Relaxed structures: Hf2PdNi3Al2

A uniaxial stress strained Hf2PdNi3Al2 along [11-20]. Positive strain is tensile. The atoms and the rest of the lattice relaxed, so that the only stress is the imposed one.

Hf2PdNi3Al2 (P3m1), relaxed in PBEsol (Quantum ESPRESSO):
{"group": "P3m1", "cell": {"a": 4.093, "c": 8.088}, "sites": [["Al", "1c", "2/3", "1/3", 0.2431], ["Al", "1c", "2/3", "1/3", 0.7227], ["Hf", "1a", 0, 0, 0.0001], ["Hf", "1b", "1/3", "2/3", 0.4826], ["Ni", "1a", 0, 0, 0.3246], ["Ni", "1a", 0, 0, 0.6485], ["Ni", "1b", "1/3", "2/3", 0.161], ["Pd", "1b", "1/3", "2/3", 0.8285]]}

Hf2PdNi3Al2 (P3m1), -0.5% uniaxial strain along [11-20], relaxed in r2SCAN (VASP):
{"group": "Cm", "cell": {"a": 7.11, "b": 4.077, "c": 8.167, "beta": 90.05}, "sites": [["Al", "2a", 0.3332, 0, 0.2437], ["Al", "2a", 0.3337, 0, 0.7218], ["Hf", "2a", 0.1669, 0.5, 0.4824], ["Hf", "2a", 0.4995, 0.5, 0.0009], ["Ni", "2a", 0.0001, 0, 0.3239], ["Ni", "2a", 0.0003, 0, 0.6483], ["Ni", "2a", 0.1663, 0.5, 0.1614], ["Pd", "2a", 0.1668, 0.5, 0.8286]]}

Hf2PdNi3Al2 (P3m1), -0.5% uniaxial strain along [11-20], relaxed in PBEsol (Quantum ESPRESSO):
{"group": "Cm", "cell": {"a": 7.103, "b": 4.073, "c": 8.099, "beta": 90.04}, "sites": [["Al", "2a", 0.3332, 0, 0.2431], ["Al", "2a", 0.3337, 0, 0.7226], ["Hf", "2a", 0.1669, 0.5, 0.4826], ["Hf", "2a", 0.4994, 0.5, 0.0003], ["Ni", "2a", 0.0001, 0, 0.3246], ["Ni", "2a", 0.0003, 0, 0.6484], ["Ni", "2a", 0.1662, 0.5, 0.161], ["Pd", "2a", 0.1668, 0.5, 0.8286]]}

Hf2PdNi3Al2 (P3m1), -1% uniaxial strain along [11-20], relaxed in r2SCAN (VASP):
{"group": "Cm", "cell": {"a": 7.124, "b": 4.056, "c": 8.179, "beta": 90.09}, "sites": [["Al", "2a", 0.3331, 0, 0.2437], ["Al", "2a", 0.334, 0, 0.7217], ["Hf", "2a", 0.1672, 0.5, 0.4824], ["Hf", "2a", 0.4989, 0.5, 0.0011], ["Ni", "2a", 0.0002, 0, 0.3239], ["Ni", "2a", 0.0005, 0, 0.6481], ["Ni", "2a", 0.1659, 0.5, 0.1614], ["Pd", "2a", 0.1669, 0.5, 0.8287]]}

Hf2PdNi3Al2 (P3m1), -1% uniaxial strain along [11-20], relaxed in PBEsol (Quantum ESPRESSO):
{"group": "Cm", "cell": {"a": 7.117, "b": 4.053, "c": 8.111, "beta": 90.09}, "sites": [["Al", "2a", 0.3331, 0, 0.2432], ["Al", "2a", 0.334, 0, 0.7225], ["Hf", "2a", 0.1673, 0.5, 0.4826], ["Hf", "2a", 0.4989, 0.5, 0.0004], ["Ni", "2a", 0.0003, 0, 0.3246], ["Ni", "2a", 0.0006, 0, 0.6483], ["Ni", "2a", 0.1658, 0.5, 0.1609], ["Pd", "2a", 0.1668, 0.5, 0.8287]]}

Hf2PdNi3Al2 (P3m1), -1.5% uniaxial strain along [11-20], relaxed in r2SCAN (VASP):
{"group": "Cm", "cell": {"a": 7.138, "b": 4.036, "c": 8.191, "beta": 90.14}, "sites": [["Al", "2a", 0.3329, 0, 0.2438], ["Al", "2a", 0.3343, 0, 0.7216], ["Hf", "2a", 0.1674, 0.5, 0.4824], ["Hf", "2a", 0.4984, 0.5, 0.0013], ["Ni", "2a", 0.0004, 0, 0.3239], ["Ni", "2a", 0.0008, 0, 0.648], ["Ni", "2a", 0.1655, 0.5, 0.1613], ["Pd", "2a", 0.167, 0.5, 0.8289]]}

Hf2PdNi3Al2 (P3m1), -1.5% uniaxial strain along [11-20], relaxed in PBEsol (Quantum ESPRESSO):
{"group": "Cm", "cell": {"a": 7.132, "b": 4.032, "c": 8.122, "beta": 90.13}, "sites": [["Al", "2a", 0.3329, 0, 0.2432], ["Al", "2a", 0.3343, 0, 0.7223], ["Hf", "2a", 0.1676, 0.5, 0.4826], ["Hf", "2a", 0.4983, 0.5, 0.0005], ["Ni", "2a", 0.0004, 0, 0.3246], ["Ni", "2a", 0.0009, 0, 0.6481], ["Ni", "2a", 0.1653, 0.5, 0.1609], ["Pd", "2a", 0.1669, 0.5, 0.8288]]}

Hf2PdNi3Al2 (P3m1), -1.5% uniaxial strain along [11-20], other dimensions held, relaxed in r2SCAN (VASP):
{"group": "Cm", "cell": {"a": 7.097, "b": 4.036, "c": 8.155, "beta": 90.0}, "sites": [["Al", "2a", 0.333, 0, 0.7563], ["Al", "2a", 0.334, 0, 0.2785], ["Hf", "2a", 0.1672, 0.5, 0.5176], ["Hf", "2a", 0.4988, 0.5, 0.9988], ["Ni", "2a", 0.0002, 0, 0.6759], ["Ni", "2a", 0.0007, 0, 0.3519], ["Ni", "2a", 0.1659, 0.5, 0.8388], ["Pd", "2a", 0.1668, 0.5, 0.1711]]}

Hf2PdNi3Al2 (P3m1), -1.5% uniaxial strain along [11-20], other dimensions held, relaxed in PBEsol (Quantum ESPRESSO):
{"group": "Cm", "cell": {"a": 7.09, "b": 4.032, "c": 8.088, "beta": 90.0}, "sites": [["Al", "2a", 0.333, 0, 0.7568], ["Al", "2a", 0.3341, 0, 0.2778], ["Hf", "2a", 0.1673, 0.5, 0.5174], ["Hf", "2a", 0.4987, 0.5, 0.9995], ["Ni", "2a", 0.0002, 0, 0.6752], ["Ni", "2a", 0.0008, 0, 0.3518], ["Ni", "2a", 0.1658, 0.5, 0.8391], ["Pd", "2a", 0.1668, 0.5, 0.1712]]}
